Relaxed structures: Ta5Pd2

A uniaxial stress strained Ta5Pd2 along [100]. Positive strain is tensile. The atoms and the rest of the lattice relaxed, so that the only stress is the imposed one.

Ta5Pd2 (I4/mmm), relaxed in PBEsol (VASP):
{"group": "I4/mmm", "cell": {"a": 3.267, "c": 21.984}, "sites": [["Pd", "4e", 0, 0, 0.2858], ["Ta", "2a", 0, 0, 0], ["Ta", "4e", 0, 0, 0.1507], ["Ta", "4e", 0, 0, 0.4256]]}

Ta5Pd2 (I4/mmm), +1.2% uniaxial strain along [100], relaxed in r2SCAN (VASP):
{"group": "Immm", "cell": {"a": 3.269, "b": 3.326, "c": 22.136}, "sites": [["Pd", "4j", 0, 0.5, 0.2138], ["Ta", "2b", 0, 0.5, 0.5], ["Ta", "4j", 0, 0.5, 0.0743], ["Ta", "4j", 0, 0.5, 0.3495]]}

Ta5Pd2 (I4/mmm), +1.2% uniaxial strain along [100], relaxed in PBEsol (VASP):
{"group": "Immm", "cell": {"a": 3.249, "b": 3.306, "c": 21.899}, "sites": [["Pd", "4j", 0, 0.5, 0.2142], ["Ta", "2b", 0, 0.5, 0.5], ["Ta", "4j", 0, 0.5, 0.0745], ["Ta", "4j", 0, 0.5, 0.3492]]}

Ta5Pd2 (I4/mmm), +2.4% uniaxial strain along [100], relaxed in r2SCAN (VASP):
{"group": "Immm", "cell": {"a": 3.249, "b": 3.365, "c": 22.064}, "sites": [["Pd", "4j", 0, 0.5, 0.2139], ["Ta", "2b", 0, 0.5, 0.5], ["Ta", "4j", 0, 0.5, 0.0744], ["Ta", "4j", 0, 0.5, 0.3494]]}

Ta5Pd2 (I4/mmm), +2.4% uniaxial strain along [100], relaxed in PBEsol (VASP):
{"group": "Immm", "cell": {"a": 3.23, "b": 3.345, "c": 21.813}, "sites": [["Pd", "4j", 0, 0.5, 0.2143], ["Ta", "2b", 0, 0.5, 0.5], ["Ta", "4j", 0, 0.5, 0.0745], ["Ta", "4j", 0, 0.5, 0.3492]]}

Ta5Pd2 (I4/mmm), +3.6% uniaxial strain along [100], relaxed in r2SCAN (VASP):
{"group": "Immm", "cell": {"a": 3.229, "b": 3.404, "c": 21.988}, "sites": [["Pd", "4i", 0, 0, 0.2861], ["Ta", "2a", 0, 0, 0], ["Ta", "4i", 0, 0, 0.1507], ["Ta", "4i", 0, 0, 0.4256]]}

Ta5Pd2 (I4/mmm), +3.6% uniaxial strain along [100], relaxed in PBEsol (VASP):
{"group": "Immm", "cell": {"a": 3.211, "b": 3.385, "c": 21.732}, "sites": [["Pd", "4i", 0, 0, 0.2857], ["Ta", "2a", 0, 0, 0], ["Ta", "4i", 0, 0, 0.1509], ["Ta", "4i", 0, 0, 0.4255]]}

Ta5Pd2 (I4/mmm), +3.6% uniaxial strain along [100], other dimensions held, relaxed in r2SCAN (VASP):
{"group": "Immm", "cell": {"a": 3.286, "b": 3.404, "c": 22.215}, "sites": [["Pd", "4j", 0, 0.5, 0.2134], ["Ta", "2b", 0, 0.5, 0.5], ["Ta", "4j", 0, 0.5, 0.0743], ["Ta", "4j", 0, 0.5, 0.3495]]}

Ta5Pd2 (I4/mmm), +3.6% uniaxial strain along [100], other dimensions held, relaxed in PBEsol (VASP):
{"group": "Immm", "cell": {"a": 3.267, "b": 3.385, "c": 21.984}, "sites": [["Pd", "4i", 0, 0, 0.2861], ["Ta", "2a", 0, 0, 0], ["Ta", "4i", 0, 0, 0.1507], ["Ta", "4i", 0, 0, 0.4256]]}
